Hexagonal LaCeCl6 from first principles

The starting structure is that of CeCl3 (P6_3/m), with 1/2 of the Ce replaced by La in one ordered arrangement.

The geometry is from PBE (VASP, 500 eV cutoff) under symmetry constraints. Single-point runs followed with the hybrid HSE06+D3(BJ) (VASP) and PBEsol (GPAW). Values from the machine-learned potential MACE-MPA-0 follow a separate relaxation.

Computing times, on virtual CPUs of a shared server
Method | k-points | One run
PBE (VASP) | 4×4×6 | not given
PBEsol (GPAW) | 4×4×6 | 11 min on 2 CPUs
rSCAN (VASP) | 4×4×6 | not given
HSE06+D3(BJ) (VASP) | 2×2×3 | not given
MACE-MPA-0 | n/a | under 1 s on 1 CPU
One run is the wall time to compute the 8-atom cell from scratch, at fixed geometry with those k-points, plus any analysis of its bands, orbitals and charges, which differs between methods.

The spins were started parallel, and another order may lie lower.

{"space_group": "P-6 (No. 174)", "abc_angstrom": [7.608, 7.608, 4.303], "angles": [90, 90, 120], "sites": [["Cl", "3j", 0.3932, 0.3043, 0], ["Cl", "3k", 0.0856, 0.3903, 0.5], ["La", "1c", 0.3333, 0.6667, 0], ["Ce", "1f", 0.6667, 0.3333, 0.5]]}

Property | Method and value
Band gap (eV) | PBE gives 0.09, HSE06+D3(BJ) gives 4.09, PBEsol gives 0.00
Formation energy (eV/atom) | PBE gives −2.359, MACE-MPA-0 gives −2.479
Spin moment per atom (μB) | PBE gives 0.12, HSE06+D3(BJ) gives 0.12, PBEsol gives 0.12
Volume per atom (Å³) | PBE gives 26.96, MACE-MPA-0 gives 27.03
Bulk modulus (GPa) | MACE-MPA-0 gives 36

The PBE gap is so narrow that the bands may be crossed or inverted. In GPAW, PBE gives a band gap of 0.00 eV. With 5×5×7 k-points in place of 4×4×6, PBE gives a band gap of 0.00 eV.

At 0 K, MACE-MPA-0 finds no imaginary vibration in a supercell of 16 atoms.